Relaxed structures: Ca2HgZnS4

In Ca2HgZnS4, every S atom was replaced by Se or Te. Each began in the structure of Ca2HgZnS4, and the atoms and the lattice relaxed within its symmetry.

Ca2HgZnS4 (R3m), relaxed in LDA (VASP):
{"group": "R3m", "cell": {"a": 4.088, "c": 41.669}, "sites": [["Ca", "3a", 0, 0, 0.2534], ["Ca", "3a", 0, 0, 0.4958], ["Hg", "3a", 0, 0, 0.0064], ["S", "3a", 0, 0, 0.0666], ["S", "3a", 0, 0, 0.3175], ["S", "3a", 0, 0, 0.5597], ["S", "3a", 0, 0, 0.8028], ["Zn", "3a", 0, 0, 0.7478]]}

Ca2HgZnS4 (R3m), relaxed in vdW-DF2 (VASP):
{"group": "R3m", "cell": {"a": 4.317, "c": 42.955}, "sites": [["Ca", "3a", 0, 0, 0.5042], ["Ca", "3a", 0, 0, 0.7487], ["Hg", "3a", 0, 0, 0.9945], ["S", "3a", 0, 0, 0.1946], ["S", "3a", 0, 0, 0.4403], ["S", "3a", 0, 0, 0.6847], ["S", "3a", 0, 0, 0.9326], ["Zn", "3a", 0, 0, 0.2504]]}

Ca2HgZnS4 (R3m), relaxed in r2SCAN+D4 (our DFT code):
{"group": "R3m", "cell": {"a": 4.16, "c": 42.109}, "sites": [["Ca", "3a", 0, 0, 0.5044], ["Ca", "3a", 0, 0, 0.7468], ["Hg", "3a", 0, 0, 0.9936], ["S", "3a", 0, 0, 0.197], ["S", "3a", 0, 0, 0.4403], ["S", "3a", 0, 0, 0.6825], ["S", "3a", 0, 0, 0.9334], ["Zn", "3a", 0, 0, 0.252]]}

Ca2HgZnS4 (R3m), relaxed in HSE06 (our DFT code):
{"group": "R3m", "cell": {"a": 4.197, "c": 42.143}, "sites": [["Ca", "3a", 0, 0, 0.253], ["Ca", "3a", 0, 0, 0.4955], ["Hg", "3a", 0, 0, 0.0059], ["S", "3a", 0, 0, 0.0662], ["S", "3a", 0, 0, 0.3177], ["S", "3a", 0, 0, 0.56], ["S", "3a", 0, 0, 0.8035], ["Zn", "3a", 0, 0, 0.7481]]}

Ca2HgZnSe4 (R3m), relaxed in PBEsol (our DFT code):
{"group": "R3m", "cell": {"a": 4.316, "c": 43.997}, "sites": [["Ca", "3a", 0, 0, 0.504], ["Ca", "3a", 0, 0, 0.7465], ["Hg", "3a", 0, 0, 0.9938], ["Se", "3a", 0, 0, 0.1971], ["Se", "3a", 0, 0, 0.4402], ["Se", "3a", 0, 0, 0.6822], ["Se", "3a", 0, 0, 0.9339], ["Zn", "3a", 0, 0, 0.2524]]}

Ca2HgZnSe4 (R3m), relaxed in vdW-DF2 (VASP):
{"group": "R3m", "cell": {"a": 4.53, "c": 45.156}, "sites": [["Ca", "3a", 0, 0, 0.2514], ["Ca", "3a", 0, 0, 0.4962], ["Hg", "3a", 0, 0, 0.0052], ["Se", "3a", 0, 0, 0.0669], ["Se", "3a", 0, 0, 0.3154], ["Se", "3a", 0, 0, 0.5599], ["Se", "3a", 0, 0, 0.8057], ["Zn", "3a", 0, 0, 0.7493]]}

Ca2HgZnSe4 (R3m), relaxed in HSE06 (our DFT code):
{"group": "R3m", "cell": {"a": 4.379, "c": 44.213}, "sites": [["Ca", "3a", 0, 0, 0.5042], ["Ca", "3a", 0, 0, 0.7467], ["Hg", "3a", 0, 0, 0.9941], ["Se", "3a", 0, 0, 0.1966], ["Se", "3a", 0, 0, 0.44], ["Se", "3a", 0, 0, 0.6821], ["Se", "3a", 0, 0, 0.9341], ["Zn", "3a", 0, 0, 0.2522]]}

Ca2HgZnSe4 (R3m), relaxed in LDA (SIESTA):
{"group": "R3m", "cell": {"a": 4.289, "c": 43.531}, "sites": [["Ca", "3a", 0, 0, 0.2535], ["Ca", "3a", 0, 0, 0.4961], ["Hg", "3a", 0, 0, 0.0059], ["Se", "3a", 0, 0, 0.0662], ["Se", "3a", 0, 0, 0.3177], ["Se", "3a", 0, 0, 0.5601], ["Se", "3a", 0, 0, 0.8034], ["Zn", "3a", 0, 0, 0.7472]]}

Ca2HgZnTe4 (R3m), unstable to distortion according to a learned potential, relaxed in PBEsol (our DFT code):
{"group": "R3m", "cell": {"a": 4.596, "c": 47.767}, "sites": [["Ca", "3a", 0, 0, 0.2548], ["Ca", "3a", 0, 0, 0.4965], ["Hg", "3a", 0, 0, 0.0064], ["Te", "3a", 0, 0, 0.065], ["Te", "3a", 0, 0, 0.3188], ["Te", "3a", 0, 0, 0.5599], ["Te", "3a", 0, 0, 0.8019], ["Zn", "3a", 0, 0, 0.7467]]}

Ca2HgZnTe4 (R3m), unstable to distortion according to a learned potential, relaxed in LDA (VASP):
{"group": "R3m", "cell": {"a": 4.539, "c": 47.425}, "sites": [["Ca", "3a", 0, 0, 0.5033], ["Ca", "3a", 0, 0, 0.7451], ["Hg", "3a", 0, 0, 0.9935], ["Te", "3a", 0, 0, 0.1983], ["Te", "3a", 0, 0, 0.4402], ["Te", "3a", 0, 0, 0.6813], ["Te", "3a", 0, 0, 0.9349], ["Zn", "3a", 0, 0, 0.2533]]}

Ca2HgZnTe4 (R3m), unstable to distortion according to a learned potential, relaxed in vdW-DF2 (VASP):
{"group": "R3m", "cell": {"a": 4.853, "c": 48.795}, "sites": [["Ca", "3a", 0, 0, 0.5033], ["Ca", "3a", 0, 0, 0.7476], ["Hg", "3a", 0, 0, 0.995], ["Te", "3a", 0, 0, 0.1949], ["Te", "3a", 0, 0, 0.4397], ["Te", "3a", 0, 0, 0.6836], ["Te", "3a", 0, 0, 0.9343], ["Zn", "3a", 0, 0, 0.2516]]}

Ca2HgZnTe4 (R3m), unstable to distortion according to a learned potential, relaxed in r2SCAN+D4 (our DFT code):
{"group": "R3m", "cell": {"a": 4.634, "c": 47.862}, "sites": [["Ca", "3a", 0, 0, 0.5036], ["Ca", "3a", 0, 0, 0.7455], ["Hg", "3a", 0, 0, 0.9936], ["Te", "3a", 0, 0, 0.1979], ["Te", "3a", 0, 0, 0.4401], ["Te", "3a", 0, 0, 0.6814], ["Te", "3a", 0, 0, 0.9348], ["Zn", "3a", 0, 0, 0.2531]]}

Ca2HgZnTe4 (R3m), unstable to distortion according to a learned potential, relaxed in HSE06 (our DFT code):
{"group": "R3m", "cell": {"a": 4.675, "c": 47.953}, "sites": [["Ca", "3a", 0, 0, 0.2544], ["Ca", "3a", 0, 0, 0.4963], ["Hg", "3a", 0, 0, 0.006], ["Te", "3a", 0, 0, 0.0649], ["Te", "3a", 0, 0, 0.3189], ["Te", "3a", 0, 0, 0.5601], ["Te", "3a", 0, 0, 0.8025], ["Zn", "3a", 0, 0, 0.7469]]}

Ca2HgZnSe4 (R3m), held on the lattice of Ca2HgZnS4, relaxed in r2SCAN (our DFT code):
{"group": "R3m", "cell": {"a": 4.179, "c": 42.21}, "sites": [["Ca", "3a", 0, 0, 0.5037], ["Ca", "3a", 0, 0, 0.7464], ["Hg", "3a", 0, 0, 0.9936], ["Se", "3a", 0, 0, 0.1972], ["Se", "3a", 0, 0, 0.4402], ["Se", "3a", 0, 0, 0.6825], ["Se", "3a", 0, 0, 0.933], ["Zn", "3a", 0, 0, 0.2534]]}

Ca2HgZnSe4 (R3m), held on the lattice of Ca2HgZnS4, relaxed in PBEsol (our DFT code):
{"group": "R3m", "cell": {"a": 4.138, "c": 41.918}, "sites": [["Ca", "3a", 0, 0, 0.2538], ["Ca", "3a", 0, 0, 0.4964], ["Hg", "3a", 0, 0, 0.0065], ["Se", "3a", 0, 0, 0.067], ["Se", "3a", 0, 0, 0.3176], ["Se", "3a", 0, 0, 0.5598], ["Se", "3a", 0, 0, 0.8026], ["Zn", "3a", 0, 0, 0.7463]]}

Ca2HgZnSe4 (R3m), held on the lattice of Ca2HgZnS4, relaxed in vdW-DF2 (VASP):
{"group": "R3m", "cell": {"a": 4.317, "c": 42.954}, "sites": [["Ca", "3a", 0, 0, 0.2519], ["Ca", "3a", 0, 0, 0.4964], ["Hg", "3a", 0, 0, 0.0057], ["Se", "3a", 0, 0, 0.0676], ["Se", "3a", 0, 0, 0.3157], ["Se", "3a", 0, 0, 0.5599], ["Se", "3a", 0, 0, 0.8049], ["Zn", "3a", 0, 0, 0.7478]]}

Ca2HgZnSe4 (R3m), held on the lattice of Ca2HgZnS4, relaxed in HSE06 (our DFT code):
{"group": "R3m", "cell": {"a": 4.197, "c": 42.142}, "sites": [["Ca", "3a", 0, 0, 0.5038], ["Ca", "3a", 0, 0, 0.7463], ["Hg", "3a", 0, 0, 0.994], ["Se", "3a", 0, 0, 0.1969], ["Se", "3a", 0, 0, 0.44], ["Se", "3a", 0, 0, 0.6822], ["Se", "3a", 0, 0, 0.9333], ["Zn", "3a", 0, 0, 0.2535]]}

Ca2HgZnSe4 (R3m), held on the lattice of Ca2HgZnS4, relaxed in LDA (SIESTA):
{"group": "R3m", "cell": {"a": 4.101, "c": 41.666}, "sites": [["Ca", "3a", 0, 0, 0.2535], ["Ca", "3a", 0, 0, 0.4966], ["Hg", "3a", 0, 0, 0.0065], ["Se", "3a", 0, 0, 0.0673], ["Se", "3a", 0, 0, 0.3169], ["Se", "3a", 0, 0, 0.5597], ["Se", "3a", 0, 0, 0.8031], ["Zn", "3a", 0, 0, 0.7463]]}
